Relaxed structures: MoSn2S6

In MoSn2S6, every S atom was replaced by Se or Te. Each began in the structure of MoSn2S6, and the atoms and the lattice relaxed within its symmetry.

MoSn2Se6 (C2/m), held on the lattice of MoSn2S6, spin-polarized, relaxed in rev-vdW-DF2 (VASP):
{"group": "C2/m", "cell": {"a": 19.496, "b": 3.52, "c": 5.626, "beta": 91.31}, "sites": [["Mo", "2b", 0, 0.5, 0], ["Se", "4i", 0.0518, 0, 0.7305], ["Se", "4i", 0.1008, 0.5, 0.2834], ["Se", "4i", 0.2196, 0.5, 0.7034], ["Sn", "4i", 0.1685, 0, 0.0107]]}
